Relaxed structures: ZrCo2P2

Films of ZrCo2P2 with (11-20) faces were cut to different thicknesses. Each has the bulk's composition, and bare surfaces. Indices refer to the conventional cell of the ordered crystal (P-3m1). The in-plane lattice was held at the bulk's, and all atoms relaxed.

The (11-20) surface of ZrCo2P2 (P-3m1), 3.6 Å film, relaxed in r2SCAN:
10
Lattice="6.0494 0 0 0 6.3109 0 0 0 14.8126" pbc="T T F"
P 1.638 1.092 6.378
P 4.411 5.219 6.378
Co 3.834 0.933 6.711
Zr 0 3.155 6.69
Co 2.216 5.378 6.711
Zr 0 0 8.122
Co 2.216 2.222 8.101
Co 3.834 4.089 8.101
P 4.411 2.063 8.434
P 1.638 4.248 8.434

The (11-20) surface of ZrCo2P2 (P-3m1), 3.6 Å film, relaxed in PBEsol:
10
Lattice="6.0109 0 0 0 6.2763 0 0 0 14.8126" pbc="T T F"
P 1.62 1.083 6.367
P 4.391 5.193 6.367
Co 3.814 0.941 6.71
Zr 0 3.138 6.694
Co 2.197 5.335 6.71
Zr 0 0 8.119
Co 2.197 2.197 8.102
Co 3.814 4.079 8.102
P 4.391 2.055 8.445
P 1.62 4.221 8.445

The (11-20) surface of ZrCo2P2 (P-3m1), 5.4 Å film, relaxed in r2SCAN:
15
Lattice="6.0494 0 0 0 6.3109 0 0 0 16.6252" pbc="T T F"
P 1.64 1.068 6.433
P 4.409 5.243 6.433
Co 3.825 0.99 6.621
Co 2.224 5.321 6.621
Zr 0 3.155 6.661
Zr 0 0 8.313
Co 2.188 2.127 8.313
P 4.382 2.085 8.313
P 1.667 4.226 8.313
Co 3.862 4.184 8.313
Co 3.825 0.99 10.004
Zr 0 3.155 9.964
Co 2.224 5.321 10.004
P 1.64 1.068 10.192
P 4.409 5.243 10.192

The (11-20) surface of ZrCo2P2 (P-3m1), 5.4 Å film, relaxed in PBEsol:
15
Lattice="6.0109 0 0 0 6.2763 0 0 0 16.6252" pbc="T T F"
P 1.618 1.063 6.437
P 4.393 5.213 6.437
Co 3.803 0.988 6.621
Co 2.208 5.289 6.621
Zr 0 3.138 6.668
Zr 0 0 8.313
Co 2.173 2.103 8.313
P 4.363 2.078 8.313
P 1.648 4.198 8.313
Co 3.838 4.173 8.313
Co 3.803 0.988 10.004
Zr 0 3.138 9.957
Co 2.208 5.289 10.004
P 1.618 1.063 10.189
P 4.393 5.213 10.189

The (11-20) surface of ZrCo2P2 (P-3m1), 7.3 Å film, relaxed in r2SCAN:
20
Lattice="6.0494 0 0 0 6.3109 0 0 0 18.4378" pbc="T T F"
P 1.629 1.058 6.398
P 4.42 5.253 6.398
Co 3.818 0.991 6.619
Co 2.231 5.32 6.619
Zr 0 3.155 6.652
Zr 0 0 8.284
Co 2.173 2.118 8.275
P 4.37 2.081 8.327
P 1.679 4.23 8.327
Co 3.876 4.193 8.275
P 1.679 1.075 10.11
P 4.37 5.236 10.11
Co 3.876 1.038 10.163
Zr 0 3.155 10.154
Co 2.173 5.273 10.163
Zr 0 0 11.786
Co 2.231 2.164 11.819
Co 3.818 4.146 11.819
P 4.42 2.097 12.04
P 1.629 4.214 12.04

The (11-20) surface of ZrCo2P2 (P-3m1), 7.3 Å film, relaxed in PBEsol:
20
Lattice="6.0109 0 0 0 6.2763 0 0 0 18.4378" pbc="T T F"
P 1.609 1.053 6.402
P 4.402 5.223 6.402
Co 3.799 0.989 6.626
Co 2.212 5.287 6.626
Zr 0 3.138 6.67
Zr 0 0 8.298
Co 2.16 2.099 8.272
P 4.35 2.071 8.339
P 1.661 4.205 8.339
Co 3.851 4.177 8.272
P 1.661 1.067 10.099
Zr 0 3.138 10.14
P 4.35 5.209 10.099
Co 3.851 1.039 10.166
Co 2.16 5.237 10.166
Zr 0 0 11.767
Co 2.212 2.149 11.812
Co 3.799 4.127 11.812
P 4.402 2.085 12.036
P 1.609 4.191 12.036
